Relaxed structures: Pb2SSe

In Pb2SSe, every Pb atom was replaced by Ge, Cd or Sn. Each began in the structure of Pb2SSe, and the atoms and the lattice relaxed within its symmetry.

Pb2SSe (P4/mmm), relaxed in rSCAN (VASP):
{"group": "P4/mmm", "cell": {"a": 4.287, "c": 6.063}, "sites": [["Pb", "1b", 0, 0, 0.5], ["Pb", "1c", 0.5, 0.5, 0], ["S", "1d", 0.5, 0.5, 0.5], ["Se", "1a", 0, 0, 0]]}

Ge2SSe (P4/mmm), unstable to distortion according to a learned potential, relaxed in r2SCAN (VASP):
{"group": "P4/mmm", "cell": {"a": 3.896, "c": 5.511}, "sites": [["Ge", "1b", 0, 0, 0.5], ["Ge", "1c", 0.5, 0.5, 0], ["S", "1d", 0.5, 0.5, 0.5], ["Se", "1a", 0, 0, 0]]}

Ge2SSe (P4/mmm), unstable to distortion according to a learned potential, relaxed in PBEsol (GPAW):
{"group": "P4/mmm", "cell": {"a": 3.855, "c": 5.453}, "sites": [["Ge", "1b", 0, 0, 0.5], ["Ge", "1c", 0.5, 0.5, 0], ["S", "1d", 0.5, 0.5, 0.5], ["Se", "1a", 0, 0, 0]]}

Ge2SSe (P4/mmm), unstable to distortion according to a learned potential, relaxed in AM05 (VASP):
{"group": "P4/mmm", "cell": {"a": 3.861, "c": 5.463}, "sites": [["Ge", "1b", 0, 0, 0.5], ["Ge", "1c", 0.5, 0.5, 0], ["S", "1d", 0.5, 0.5, 0.5], ["Se", "1a", 0, 0, 0]]}

Ge2SSe (P4/mmm), unstable to distortion according to a learned potential, relaxed in rSCAN (VASP):
{"group": "P4/mmm", "cell": {"a": 3.899, "c": 5.515}, "sites": [["Ge", "1b", 0, 0, 0.5], ["Ge", "1c", 0.5, 0.5, 0], ["S", "1d", 0.5, 0.5, 0.5], ["Se", "1a", 0, 0, 0]]}

Ge2SSe (P4/mmm), unstable to distortion according to a learned potential, relaxed in LDA (CP2K):
{"group": "P4/mmm", "cell": {"a": 3.827, "c": 5.413}, "sites": [["Ge", "1b", 0, 0, 0.5], ["Ge", "1c", 0.5, 0.5, 0], ["S", "1d", 0.5, 0.5, 0.5], ["Se", "1a", 0, 0, 0]]}

Cd2SSe (P4/mmm), relaxed in PBEsol (GPAW):
{"group": "P4/mmm", "cell": {"a": 3.895, "c": 5.515}, "sites": [["Cd", "1b", 0, 0, 0.5], ["Cd", "1c", 0.5, 0.5, 0], ["S", "1d", 0.5, 0.5, 0.5], ["Se", "1a", 0, 0, 0]]}

Cd2SSe (P4/mmm), relaxed in AM05 (VASP):
{"group": "P4/mmm", "cell": {"a": 3.912, "c": 5.549}, "sites": [["Cd", "1b", 0, 0, 0.5], ["Cd", "1c", 0.5, 0.5, 0], ["S", "1d", 0.5, 0.5, 0.5], ["Se", "1a", 0, 0, 0]]}

Cd2SSe (P4/mmm), relaxed in rSCAN (VASP):
{"group": "P4/mmm", "cell": {"a": 3.946, "c": 5.581}, "sites": [["Cd", "1b", 0, 0, 0.5], ["Cd", "1c", 0.5, 0.5, 0], ["S", "1d", 0.5, 0.5, 0.5], ["Se", "1a", 0, 0, 0]]}

Sn2SSe (P4/mmm), unstable to distortion according to a learned potential, relaxed in r2SCAN (VASP):
{"group": "P4/mmm", "cell": {"a": 4.185, "c": 5.921}, "sites": [["S", "1d", 0.5, 0.5, 0.5], ["Se", "1a", 0, 0, 0], ["Sn", "1b", 0, 0, 0.5], ["Sn", "1c", 0.5, 0.5, 0]]}

Sn2SSe (P4/mmm), unstable to distortion according to a learned potential, relaxed in AM05 (VASP):
{"group": "P4/mmm", "cell": {"a": 4.146, "c": 5.867}, "sites": [["S", "1d", 0.5, 0.5, 0.5], ["Se", "1a", 0, 0, 0], ["Sn", "1b", 0, 0, 0.5], ["Sn", "1c", 0.5, 0.5, 0]]}

Sn2SSe (P4/mmm), unstable to distortion according to a learned potential, relaxed in rSCAN (VASP):
{"group": "P4/mmm", "cell": {"a": 4.18, "c": 5.913}, "sites": [["S", "1d", 0.5, 0.5, 0.5], ["Se", "1a", 0, 0, 0], ["Sn", "1b", 0, 0, 0.5], ["Sn", "1c", 0.5, 0.5, 0]]}

Sn2SSe (P4/mmm), held on the lattice of Pb2SSe, relaxed in r2SCAN (VASP):
{"group": "P4/mmm", "cell": {"a": 4.301, "c": 6.076}, "sites": [["S", "1d", 0.5, 0.5, 0.5], ["Se", "1a", 0, 0, 0], ["Sn", "1b", 0, 0, 0.5], ["Sn", "1c", 0.5, 0.5, 0]]}

Sn2SSe (P4/mmm), held on the lattice of Pb2SSe, relaxed in PBEsol (GPAW):
{"group": "P4/mmm", "cell": {"a": 4.243, "c": 5.995}, "sites": [["S", "1d", 0.5, 0.5, 0.5], ["Se", "1a", 0, 0, 0], ["Sn", "1b", 0, 0, 0.5], ["Sn", "1c", 0.5, 0.5, 0]]}

Sn2SSe (P4/mmm), held on the lattice of Pb2SSe, relaxed in AM05 (VASP):
{"group": "P4/mmm", "cell": {"a": 4.263, "c": 6.021}, "sites": [["S", "1d", 0.5, 0.5, 0.5], ["Se", "1a", 0, 0, 0], ["Sn", "1b", 0, 0, 0.5], ["Sn", "1c", 0.5, 0.5, 0]]}

Sn2SSe (P4/mmm), held on the lattice of Pb2SSe, relaxed in rSCAN (VASP):
{"group": "P4/mmm", "cell": {"a": 4.288, "c": 6.058}, "sites": [["S", "1d", 0.5, 0.5, 0.5], ["Se", "1a", 0, 0, 0], ["Sn", "1b", 0, 0, 0.5], ["Sn", "1c", 0.5, 0.5, 0]]}

Sn2SSe (P4/mmm), held on the lattice of Pb2SSe, relaxed in LDA (CP2K):
{"group": "P4/mmm", "cell": {"a": 4.181, "c": 5.907}, "sites": [["S", "1d", 0.5, 0.5, 0.5], ["Se", "1a", 0, 0, 0], ["Sn", "1b", 0, 0, 0.5], ["Sn", "1c", 0.5, 0.5, 0]]}
